Relaxed structures: Sr2Hf3S8

Hydrostatic pressure was applied to Sr2Hf3S8. The atoms and the lattice relaxed at each pressure.

Sr2Hf3S8 (C2/m), at 2 GPa, relaxed in r2SCAN:
{"group": "C2/m", "cell": {"a": 14.125, "b": 7.475, "c": 6.426, "beta": 108.48}, "sites": [["Hf", "2a", 0, 0, 0], ["Hf", "4h", 0, 0.2624, 0.5], ["S", "4i", 0.1044, 0, 0.4017], ["S", "4i", 0.1136, 0.5, 0.455], ["S", "8j", 0.1051, 0.2345, 0.8983], ["Sr", "4i", 0.238, 0.5, 0.1671]]}

Sr2Hf3S8 (C2/m), at 2 GPa, relaxed in PBEsol:
{"group": "C2/m", "cell": {"a": 13.961, "b": 7.368, "c": 6.365, "beta": 108.11}, "sites": [["Hf", "2a", 0, 0, 0], ["Hf", "4h", 0, 0.2614, 0.5], ["S", "4i", 0.1057, 0, 0.4008], ["S", "4i", 0.115, 0.5, 0.4548], ["S", "8j", 0.1054, 0.2375, 0.8987], ["Sr", "4i", 0.24, 0.5, 0.1685]]}

Sr2Hf3S8 (C2/m), at 4 GPa, relaxed in r2SCAN:
{"group": "C2/m", "cell": {"a": 13.948, "b": 7.385, "c": 6.384, "beta": 108.26}, "sites": [["Hf", "2a", 0, 0, 0], ["Hf", "4h", 0, 0.262, 0.5], ["S", "4i", 0.1061, 0, 0.4008], ["S", "4i", 0.1161, 0.5, 0.4583], ["S", "8j", 0.1053, 0.2373, 0.8988], ["Sr", "4i", 0.2388, 0.5, 0.1684]]}

Sr2Hf3S8 (C2/m), at 4 GPa, relaxed in PBEsol:
{"group": "C2/m", "cell": {"a": 13.778, "b": 7.269, "c": 6.328, "beta": 107.81}, "sites": [["Hf", "2a", 0, 0, 0], ["Hf", "4h", 0, 0.2606, 0.5], ["S", "4i", 0.1077, 0, 0.3993], ["S", "4i", 0.1178, 0.5, 0.4588], ["S", "8j", 0.1054, 0.241, 0.8989], ["Sr", "4i", 0.241, 0.5, 0.1702]]}

Sr2Hf3S8 (C2/m), at 6 GPa, relaxed in r2SCAN:
{"group": "C2/m", "cell": {"a": 13.79, "b": 7.3, "c": 6.349, "beta": 108.02}, "sites": [["Hf", "2a", 0, 0, 0], ["Hf", "4h", 0, 0.2614, 0.5], ["S", "4i", 0.1076, 0, 0.3997], ["S", "4i", 0.1184, 0.5, 0.4614], ["S", "8j", 0.1053, 0.24, 0.899], ["Sr", "4i", 0.2397, 0.5, 0.1697]]}

Sr2Hf3S8 (C2/m), at 6 GPa, relaxed in PBEsol:
{"group": "C2/m", "cell": {"a": 13.614, "b": 7.175, "c": 6.297, "beta": 107.5}, "sites": [["Hf", "2a", 0, 0, 0], ["Hf", "4h", 0, 0.2598, 0.5], ["S", "4i", 0.1095, 0, 0.3976], ["S", "4i", 0.1204, 0.5, 0.4626], ["S", "8j", 0.1053, 0.2445, 0.8987], ["Sr", "4i", 0.2421, 0.5, 0.1718]]}
